Trigonal In2TeSe from first principles

The starting structure is that of InSe (R3m), with half of the Se replaced by Te in one ordered arrangement.

PBE+D3(BJ): plane-wave DFT (GPAW), gave the structure
HSE06: hybrid DFT (our DFT code), at the PBE+D3(BJ) geometry
PET-OMAD-S+D3(BJ): machine-learned potential, relaxed for itself

Computing times, on virtual CPUs of a shared Intel Xeon (Granite Rapids) server
Method | k-points | One run
PBE+D3(BJ) (GPAW) | 8×8×8 | 3.1 min on 4 CPUs
r2SCAN+D3(BJ) (VASP) | 8×8×8 | not given
HSE06 (our DFT code) | 4×4×4 | not given
PET-OMAD-S+D3(BJ) | n/a | under 1 s on 1 CPU
One run is the wall time to compute the 4-atom cell from scratch, at fixed geometry with those k-points, plus any analysis of its bands, orbitals and charges, which differs between methods.

Spin-orbit coupling is left out of the properties listed below, though the crystal holds Te.

The crystal is trigonal (R3m). Its primitive cell in extended XYZ format, in Å:
4
Lattice="2.0872 1.205 8.4522 -2.0872 1.205 8.4522 0 -2.41 8.4522" pbc="T T T"
Se 0 0 9.692
In 0 0 22.606
In 0 0 0.03
Te 0 0 4.244

Property | Method and value
Band gap (eV) | PBE+D3(BJ) gives 0.06, HSE06 gives 0.66
Formation energy (eV/atom) | PBE+D3(BJ) gives −0.366, PET-OMAD-S+D3(BJ) gives −0.300
Volume per atom (Å³) | PBE+D3(BJ) gives 31.89, PET-OMAD-S+D3(BJ) gives 30.04
Bulk modulus (GPa) | PET-OMAD-S+D3(BJ) gives 34
Shear modulus (GPa) | PET-OMAD-S+D3(BJ) gives 15
Highest TO phonon at Γ (cm⁻¹) | PBE+D3(BJ) gives 209, PET-OMAD-S+D3(BJ) gives 213

The PBE+D3(BJ) gap is so narrow that the bands may be crossed or inverted. r2SCAN+D3(BJ) in the program VASP disagrees on the formation energy, giving −0.536 eV/atom. G0W0@PBE in the program VASP has no result, as it needs a gap in the underlying bands, and they have none.

At 0 K, PBE+D3(BJ) finds no imaginary vibration at the zone centre.